Tetragonal PbVGe2 from first principles

This crystal was derived from PbSiGe2 (P-4m2; itself made from SiGe by substitution) by replacing Si by V.

Method
PBEsol: plane-wave DFT (GPAW), gave the structure
PET-OMat-S: machine-learned potential, relaxed for itself
r2SCAN: meta-GGA DFT (VASP), at the PBEsol geometry

Computing times, on virtual CPUs of a shared server
Method | k-points | One run
PBEsol (GPAW) | 10×10×7 | 3 min on 2 CPUs
r2SCAN (VASP) | 10×10×7 | not given
PET-OMat-S | n/a | under 1 s on 1 CPU
One run is the wall time to compute the 4-atom cell from scratch, at fixed geometry with those k-points, plus any analysis of its bands, orbitals and charges, which differs between methods.

An atom moved by 0.9 Å as the cell relaxed, so its bonds may not be those that it was built with. The cell's proportions changed by 79% as it relaxed. A machine-learned potential finds that this structure, once disturbed, distorts and gains at least 340 meV per atom. The density of states is a broadened average over interpolated bands, and can be 20% or more from the value at the Fermi level itself. Bulk PbVGe2 was computed with parallel spins. At its relaxed geometry under PBEsol, the lower of two antiparallel starts ends about 55 meV per magnetic atom higher, and no other order was tried.

Structure
The crystal is tetragonal (P4/mmm). Its primitive cell in extended XYZ format, in Å:
4
Lattice="4.8482 0 0 0 0 -4.8482 0 3.9136 0" pbc="T T T"
V 0 0 0
Ge 0 3.914 -2.424
Ge 2.424 0 0
Pb 2.424 1.957 -2.424

Properties
Method | Formation energy (eV/atom) | Spin moment per atom (μB) | Volume per atom (Å³) | Density of states at E_F (states/eV per atom)
PBEsol | 0.510 | 0.38 | 23.00 | 0.53
PET-OMat-S | 0.500 | n/a | 24.53 | n/a
r2SCAN | n/a | 0.42 | n/a | 0.46

It has no band gap in PBEsol, and the states at the Fermi level are mainly V d. Local-orbital PBE in the program CP2K has no result, as it didn't converge within the allowed steps.

Stability
At 0 K, PET-OMat-S finds it unstable, with imaginary vibration at the zone centre (down to 50i cm⁻¹). In PBEsol it is unstable against its elements.